Eu4SeS3 (Pm-3m)

Eu4SeS3 was derived from EuS (Fm-3m) by replacing 25% of the S by Se in an ordered pattern.

Method
Structure relaxed by PBEsol in the program VASP. Relaxed separately: the machine-learned potential MACE-MPA-0.

Computing times, on virtual CPUs of a shared server
Method | k-points | Work | Runs | Total CPU time
PBEsol (VASP) | 7×7×7 | 5 cells of 8 atoms, relaxed | 25 | 13 h
MACE-MPA-0 | n/a | 5 cells of 8 atoms, relaxed, some with phonons and elastic constants | 50 | 0.4 min
This crystal was computed as one of a series. A total includes any relaxation, mostly from another method's geometry, and further runs for band edges, spin states, other properties or references, whose cells and meshes can differ.

The formation energy's elemental references include the S8 molecule. PBEsol: Without U the 4f levels lie too near the Fermi level. The spins were started parallel, and another order may lie lower.

Structure
Cubic, Pm-3m (No. 221), with a = 5.781 Å
Se 1b (1/2, 1/2, 1/2)
S 3d (0, 0, 1/2)
Eu 1a (0, 0, 0), 3c (0, 1/2, 1/2)

Properties
Property | Method and value
Formation energy (eV/atom) | PBEsol gives −2.210, MACE-MPA-0 gives −2.122
Spin moment per atom (μB) | PBEsol gives 3.46
Volume per atom (Å³) | PBEsol gives 24.15, MACE-MPA-0 gives 26.07
Bulk modulus (GPa) | MACE-MPA-0 gives 49

It has no band gap in PBEsol, and the states at the Fermi level are mainly Eu f.

Stability
At 0 K, MACE-MPA-0 finds no imaginary vibration in a supercell of 64 atoms. Its PBEsol energy of mixing from EuS and EuSe in the Fm-3m structure is +15 meV/atom.